Crystal record: InB2N3 (R-3c)

InB2N3 was built from AlB2N3 (R-3c; itself made from BN by substitution) by replacing Al by In.

Structure relaxed by rev-vdW-DF2 in the program VASP.

Computing times, on virtual CPUs of a shared server
Method | k-points | One run
rev-vdW-DF2 (VASP) | 6×6×6 | 6.1 min on 2 CPUs
One run is the wall time to compute the 12-atom cell from scratch, at fixed geometry with those k-points, plus any analysis of its bands, orbitals and charges, which differs between methods.

data_InB2N3
_symmetry_space_group_name_H-M 'R-3c'
_symmetry_Int_Tables_number 167
_cell_length_a 4.903
_cell_length_b 4.903
_cell_length_c 19.171
_cell_angle_alpha 90
_cell_angle_beta 90
_cell_angle_gamma 120
loop_
_atom_site_label
_atom_site_fract_x
_atom_site_fract_y
_atom_site_fract_z
B1 0 0 0.0824
N1 0 0.584 0.25
In1 0 0 0.25

In has 3 N at 2.04 Å; B has 3 N at 1.47 Å.

Property | rev-vdW-DF2
Band gap (eV) | 2.07
Formation energy (eV/atom) | −0.611
Volume per atom (Å³) | 11.08
Highest TO phonon at Γ (cm⁻¹) | 1127

In rev-vdW-DF2 the gap is indirect; the valence edge is mainly N p; the conduction edge is mainly B p. Local-orbital vdW-DF2 in the program SIESTA disagrees on the volume per atom, giving 12.50 Å³.

At 0 K, rev-vdW-DF2 finds it unstable, with imaginary vibration at the zone centre (down to 31i cm⁻¹).